Relaxed structures: Ag3As

In Ag3As, one As atom in 6 was replaced by Ge or Se. All runs used one cell of 24 atoms, in which the atoms and the lattice relaxed.

Ge substituting for As in Ag3As (P63cm), 1 in 6, relaxed in PBEsol (VASP):
24
Lattice="7.7658 0.0092 -0.0164 -3.8749 6.7115 0.0328 -0.0173 0.0299 8.1099" pbc="T T T"
Ag 2.11 0.015 0.694
Ag -1.084 1.877 0.718
Ag 2.823 4.901 0.711
Ag 3.853 2.259 1.246
Ag 0.008 4.514 1.262
As 5.153 0.019 2.07
As 1.298 2.268 2.086
As -2.564 4.441 2.093
Ag -3.874 6.711 2.832
Ag 2.901 0.021 3.452
Ag -1.446 2.505 3.521
Ag 2.422 4.219 3.468
Ag 1.07 1.868 4.771
Ag -2.784 4.822 4.767
Ag 1.738 6.728 4.788
Ag 3.901 2.246 5.417
Ag -0.004 4.465 5.433
As 2.598 4.477 6.141
Ge -1.298 2.248 6.162
As -1.285 6.709 6.157
Ag -0.015 0.026 6.824
Ag 4.85 0.132 7.493
Ag 1.352 2.587 7.51
Ag -2.426 4.201 7.514

Se substituting for As in Ag3As (P63cm), 1 in 6, relaxed in PBEsol (VASP):
24
Lattice="7.7048 -0.0856 0.0135 -3.9265 6.8009 -0.0269 0.0142 -0.0245 8.2278" pbc="T T T"
Ag -1.038 1.798 0.676
Ag 2.748 4.813 0.731
Ag -1.764 6.742 0.718
Ag 3.895 2.186 1.38
Ag -0.063 4.435 1.367
As 1.291 2.257 2.101
As 1.178 6.725 2.088
As -2.628 4.552 2.163
Ag -0.004 0.007 2.803
Ag -1.473 2.552 3.428
Ag 2.894 0.003 3.541
Ag 2.329 4.211 3.527
Ag 5.634 -0.05 4.823
Ag 1.004 1.811 4.81
Ag -2.915 5.048 4.863
Ag 3.813 2.276 5.215
Ag -0.1 4.551 5.201
As 2.64 0.047 6.243
As 2.418 4.453 6.229
Se -1.351 2.339 6.266
Ag -3.895 6.746 6.965
Ag 1.622 2.37 7.641
Ag 0.915 6.496 7.628
Ag -2.462 4.264 7.687
